Computed properties of In4B4As3Sb5 (Pmm2)

This crystal was derived from In4Ga4As3Sb5 (Pmm2; itself made from InGaSb2 by substitution) by replacing Ga by B.

VASP relaxed the cell in PBEsol, with PBE PAW potentials (B, As, In_d, Sb), a 520 eV cutoff, Gaussian smearing of 0.1 eV. A copy was also relaxed with the machine-learned potential PET-OMat-S.

Computing times, on virtual CPUs of a shared server
Method | k-points | One run
PBEsol (VASP) | 8×8×2 | 3 min on 12 CPUs
PET-OMat-S | n/a | under 1 s on 1 CPU
One run is the wall time to compute the 16-atom cell from scratch, at fixed geometry with those k-points, plus any analysis of its bands, orbitals and charges, which differs between methods.

The density of states is a broadened average over interpolated bands, and can be 20% or more from the value at the Fermi level itself.

The crystal is orthorhombic (Pmm2). Its primitive cell in fractional coordinates:
a, b, c = 3.96, 3.918, 24.098 Å; α, β, γ = 90°, 90°, 90°
B 0 0 0.9983
B 0 0 0.2447
B 0 0 0.5079
B 0 0 0.7527
As 0 0.5 0.0427
As 0.5 0 0.7099
As 0 0.5 0.7966
In 0.5 0.5 0.112
In 0.5 0.5 0.3761
In 0.5 0.5 0.64
In 0.5 0.5 0.8658
Sb 0.5 0 0.1933
Sb 0 0.5 0.297
Sb 0.5 0 0.4561
Sb 0 0.5 0.5597
Sb 0.5 0 0.9472

Formation energy (eV/atom): PBEsol gives 0.347, PET-OMat-S gives 0.323
Volume per atom (Å³): PBEsol gives 23.37, PET-OMat-S gives 24.21
Bulk modulus (GPa): PET-OMat-S gives 59
Density of states within 0.4 eV of E_F (states/eV per atom): PBEsol gives 0.20

It has no band gap in PBEsol.

At 0 K, PET-OMat-S finds no imaginary vibration in a supercell of 64 atoms. In PBEsol it is unstable against its elements.